Relaxed structures: MnRu2Sb

In MnRu2Sb, one Mn atom in 8 was replaced by Sc or Cr. All runs used one cell of 32 atoms, in which the atoms and the lattice relaxed.

Sc substituting for Mn in MnRu2Sb (Fm-3m), 1 in 8, spin-polarized, relaxed in PBEsol (our DFT code):
{"group": "Fm-3m", "cell": {"a": 12.358}, "sites": [["Mn", "4b", 0, 0, 0.5], ["Mn", "24d", 0, 0.25, 0.25], ["Ru", "32f", 0.1249, 0.1249, 0.3751], ["Ru", "32f", 0.1269, 0.1269, 0.1269], ["Sb", "8c", 0.25, 0.25, 0.25], ["Sb", "24e", 0, 0, 0.2506], ["Sc", "4a", 0, 0, 0]]}

Sc substituting for Mn in MnRu2Sb (Fm-3m), 1 in 8, spin-polarized, relaxed in r2SCAN (VASP):
{"group": "Fm-3m", "cell": {"a": 12.454}, "sites": [["Mn", "4b", 0, 0, 0.5], ["Mn", "24d", 0, 0.25, 0.25], ["Ru", "32f", 0.125, 0.125, 0.375], ["Ru", "32f", 0.1265, 0.1265, 0.1265], ["Sb", "8c", 0.25, 0.25, 0.25], ["Sb", "24e", 0, 0, 0.2508], ["Sc", "4a", 0, 0, 0]]}

Cr substituting for Mn in MnRu2Sb (Fm-3m), 1 in 8, spin-polarized, relaxed in PBEsol (our DFT code):
{"group": "Fm-3m", "cell": {"a": 12.324}, "sites": [["Cr", "4a", 0, 0, 0], ["Mn", "4b", 0, 0, 0.5], ["Mn", "24d", 0, 0.25, 0.25], ["Ru", "32f", 0.1237, 0.1237, 0.1237], ["Ru", "32f", 0.1256, 0.1256, 0.3744], ["Sb", "8c", 0.25, 0.25, 0.25], ["Sb", "24e", 0, 0, 0.2507]]}

Cr substituting for Mn in MnRu2Sb (Fm-3m), 1 in 8, spin-polarized, relaxed in r2SCAN (VASP):
{"group": "Fm-3m", "cell": {"a": 12.416}, "sites": [["Cr", "4a", 0, 0, 0], ["Mn", "4b", 0, 0, 0.5], ["Mn", "24d", 0, 0.25, 0.25], ["Ru", "32f", 0.1232, 0.1232, 0.1232], ["Ru", "32f", 0.1256, 0.1256, 0.3744], ["Sb", "8c", 0.25, 0.25, 0.25], ["Sb", "24e", 0, 0, 0.2508]]}
